Relaxed structures: Co3Se4O10Cl2

One point defect at a time was put into Co3Se4O10Cl2: O vacancy (site 2 of 3); Se vacancy; H interstitial. The perfect cell has 38 atoms. Its lattice was held, and the atoms relaxed.

Co3Se4O10Cl2 (C2/m), spin-polarized, relaxed in r2SCAN:
{"group": "C2/m", "cell": {"a": 7.241, "b": 13.956, "c": 5.863, "beta": 107.67}, "sites": [["Cl", "4i", 0.2081, 0, 0.745], ["Co", "2a", 0, 0, 0], ["Co", "4h", 0, 0.1259, 0.5], ["O", "4h", 0, 0.3875, 0.5], ["O", "8j", 0.1392, 0.1084, 0.2348], ["O", "8j", 0.1847, 0.2246, 0.713], ["Se", "8j", 0.1524, 0.3384, 0.7764]]}

Co3Se4O10Cl2 (C2/m), spin-polarized, relaxed in PBEsol:
{"group": "C2/m", "cell": {"a": 7.349, "b": 13.729, "c": 5.684, "beta": 107.32}, "sites": [["Cl", "4i", 0.2053, 0, 0.7455], ["Co", "2a", 0, 0, 0], ["Co", "4h", 0, 0.1261, 0.5], ["O", "4h", 0, 0.3894, 0.5], ["O", "8j", 0.1357, 0.1084, 0.2356], ["O", "8j", 0.1851, 0.2226, 0.7187], ["Se", "8j", 0.1554, 0.3398, 0.7835]]}

A neutral O vacancy (site 2 of 3) in Co3Se4O10Cl2 (C2/m), 38-atom cell, spin-polarized, relaxed in r2SCAN:
37
Lattice="7.2406 0 0.0052 3.6203 6.978 0.0026 -3.5675 0 11.1711" pbc="T T T"
Se 2.207 2.376 1.182
Se 5.925 4.831 1.289
O 4.328 5.46 1.276
Cl 5.441 0.13 1.406
O 5.718 3.193 1.534
O 1.64 3.993 1.523
Co 2.714 5.152 2.69
O 2.276 1.648 2.87
O 6.284 5.479 2.921
Co 6.126 1.874 2.963
O 3.727 3.752 3.808
Cl 0.099 0.037 4.143
O 7.157 3.144 4.103
O 4.648 1.35 4.214
Se 3.175 2.249 4.28
O 8.535 5.38 4.292
Se 6.961 4.772 4.422
Co 9.051 6.968 5.587
Se 3.938 4.682 6.789
O -1.2 1.527 6.904
Se 0.364 2.205 6.905
O 2.442 5.483 6.921
Cl 7.123 6.975 7.04
O 3.557 3.118 7.208
O 0.039 3.811 7.206
O 4.702 5.375 8.254
Co 4.573 1.761 8.39
Co 0.996 5.152 8.394
O 0.9 1.568 8.503
O 5.512 3.121 9.571
O 2.026 3.826 9.583
Cl 2.079 6.944 9.767
O 3.142 1.473 9.915
Se 5.169 4.72 9.863
O 6.74 5.389 9.853
Se 1.623 2.265 10.005
Co 0.114 6.866 11.096

A neutral O vacancy (site 2 of 3) in Co3Se4O10Cl2 (C2/m), 38-atom cell, spin-polarized, relaxed in PBEsol:
37
Lattice="7.3481 0 0.0808 3.6741 6.8643 0.0404 -3.5035 0 10.8136" pbc="T T T"
Se 2.254 2.346 0.984
O 4.371 5.36 1.328
Cl 5.564 0.121 1.446
O 1.762 3.982 1.375
Se 5.999 4.759 1.375
O 5.824 3.093 1.605
Co 2.752 5.082 2.618
O 2.426 1.587 2.666
Co 6.277 1.824 3.05
O 6.288 5.356 3.051
O 3.684 3.733 3.813
Cl 0.135 0.056 3.975
O 7.433 3.052 4.081
O 4.758 1.358 4.155
Se 3.195 2.165 4.165
O 8.721 5.359 4.219
Se 7.181 4.673 4.48
Co 5.59 0.066 5.449
Se 4.023 4.597 6.522
O -1.134 1.557 6.681
Se 0.491 2.139 6.748
O 2.539 5.43 6.737
Cl 3.686 0.006 6.875
O 3.655 3.023 6.964
O 0.237 3.788 6.976
O 4.948 5.259 7.948
Co 4.739 1.713 8.171
Co 1.096 5.121 8.194
O 0.889 1.559 8.411
O 5.553 3.037 9.416
O 2.198 3.806 9.386
Cl 2.159 6.829 9.503
O 3.318 1.399 9.638
Se 5.297 4.688 9.616
O 6.946 5.233 9.63
Se 1.81 2.24 9.846
Co 0.181 6.672 10.745

A neutral Se vacancy in Co3Se4O10Cl2 (C2/m), 38-atom cell, spin-polarized, relaxed in r2SCAN:
37
Lattice="7.2406 0 0.0052 3.6203 6.978 0.0026 -3.5675 0 11.1711" pbc="T T T"
O 0.745 1.338 1.138
Se 2.08 2.314 1.243
Cl 8.824 6.818 1.189
O 4.012 5.386 1.479
Se 5.661 4.886 1.631
O 5.541 3.154 1.712
O 1.444 3.734 1.892
O 2.755 1.481 2.739
Co 2.458 5.259 2.809
O 6.028 4.972 3.284
Co 6.14 2.996 3.522
O 3.374 3.833 3.959
O 8.696 5.903 4.232
Cl 0.276 0.045 4.289
O 4.854 1.765 4.274
Se 3.183 2.209 4.289
O 0.124 3.032 4.809
Co -1.651 0.028 5.435
Se 0.342 2.383 6.47
O -1.132 1.438 6.678
Se 4.033 4.668 6.694
O 2.484 5.373 6.81
Cl 7.309 6.909 6.826
O 3.743 3.075 7.091
O -0.101 3.801 7.253
O 4.741 5.391 8.179
Co 4.662 1.706 8.3
Co 1.04 5.039 8.282
O 0.819 1.511 8.551
O 2.047 3.794 9.31
O 5.506 3.097 9.487
Cl 2.041 6.858 9.646
O 3.204 1.404 9.662
Se 1.64 2.187 9.811
Se 5.205 4.71 9.764
O 6.783 5.383 9.767
Co 7.292 6.937 11.092

A neutral Se vacancy in Co3Se4O10Cl2 (C2/m), 38-atom cell, spin-polarized, relaxed in PBEsol:
37
Lattice="7.3481 0 0.0808 3.6741 6.8643 0.0404 -3.5035 0 10.8136" pbc="T T T"
Se 2.091 2.278 1.085
O 0.705 1.31 1.175
O 4.045 5.238 1.442
Cl 9.099 6.7 1.446
Se 5.819 4.896 1.741
O 1.52 3.712 1.771
O 5.758 3.118 1.872
O 3.009 1.529 2.485
Co 2.635 5.161 2.74
Co 6.491 2.341 3.345
O 6.133 5.377 3.256
O 3.575 3.841 3.849
Cl 0.215 0.313 3.991
Se 3.3 2.187 4.117
O 4.911 1.595 4.223
O 8.98 5.661 4.167
O 7.274 3.098 4.767
Co 2.037 6.833 5.28
Se 0.317 2.353 6.273
O -1.147 1.367 6.548
Se 4.14 4.582 6.484
O 2.574 5.279 6.622
Cl 7.502 6.751 6.734
O 3.847 2.982 6.908
O -0.062 3.756 7.142
O 4.878 5.337 7.966
Co 4.784 1.665 8.127
Co 1.12 4.971 8.072
O 0.942 1.455 8.337
O 2.138 3.755 9.144
O 5.594 3.042 9.322
O 3.372 1.339 9.435
Cl 2.146 6.747 9.419
Se 1.766 2.129 9.605
Se 5.337 4.691 9.567
O 6.95 5.316 9.576
Co 0.194 6.777 10.806

A neutral H interstitial in Co3Se4O10Cl2 (C2/m), 38-atom cell, spin-polarized, relaxed in r2SCAN:
39
Lattice="7.2406 0 0.0052 3.6203 6.978 0.0026 -3.5675 0 11.1711" pbc="T T T"
Co 3.633 6.948 0.038
Se 5.575 4.57 0.914
O 0.542 1.597 1.276
Se 2.131 2.222 1.262
O 4.26 5.575 1.405
Cl 8.876 6.97 1.416
O 5.175 3.033 1.477
O 1.876 3.847 1.518
Co 6.28 1.886 2.718
Co 2.734 5.219 2.746
O 2.594 1.6 2.878
O 6.406 5.701 3.166
H 5.58 6.144 3.456
O 7.271 3.247 3.866
O 3.782 3.843 3.927
Cl 0.196 0.076 4.149
O 4.88 1.475 4.217
Se 3.386 2.285 4.344
O 8.642 5.399 4.357
Se 7.062 4.764 4.512
Co 1.867 6.96 5.577
Se 0.331 2.209 6.795
Se 4.008 4.738 6.837
O -1.203 1.478 6.872
O 2.478 5.475 6.948
Cl 7.141 6.938 6.998
O 3.687 3.129 7.121
O -0.011 3.771 7.244
O 0.987 1.427 8.269
Co 4.575 1.745 8.37
Co 0.994 5.153 8.385
O 4.678 5.361 8.38
O 2.026 3.689 9.341
O 5.538 3.057 9.595
O 3.084 1.369 9.8
Se 1.576 2.152 9.802
Cl 2.051 6.926 9.775
Se 5.23 4.659 9.94
O 6.792 5.338 9.918

A neutral H interstitial in Co3Se4O10Cl2 (C2/m), 38-atom cell, spin-polarized, relaxed in PBEsol:
39
Lattice="7.3481 0 0.0808 3.6741 6.8643 0.0404 -3.5035 0 10.8136" pbc="T T T"
Se 2.135 2.206 1.126
Se 5.798 4.609 1.064
O 0.597 1.446 1.257
O 4.282 5.347 1.293
O 1.765 3.798 1.517
Cl 9.095 6.832 1.479
O 5.552 3.043 1.563
O 2.847 1.499 2.651
Co 6.51 1.717 2.748
Co 2.782 5.099 2.691
O 6.429 5.373 2.984
H 5.634 5.897 3.305
O 3.805 3.787 3.84
O 7.52 3.062 3.96
Cl 3.933 6.855 4.049
O 5.059 1.478 4.141
Se 3.482 2.179 4.204
O 8.764 5.366 4.276
Se 7.253 4.605 4.529
Co -1.713 0.047 5.416
O -1.122 1.58 6.644
Se 4.027 4.638 6.578
Se 0.499 2.147 6.668
Cl 3.668 0.01 6.822
O 2.535 5.464 6.785
O 0.284 3.798 6.923
O 3.649 3.056 6.992
O 4.924 5.292 8.01
Co 4.745 1.708 8.131
Co 1.053 5.163 8.191
O 0.873 1.532 8.323
O 5.607 3.023 9.378
O 2.054 3.791 9.437
O 3.272 1.421 9.534
Cl 2.145 6.836 9.496
Se 5.327 4.656 9.656
O 6.923 5.284 9.674
Se 1.744 2.157 9.77
Co 7.515 6.831 10.887
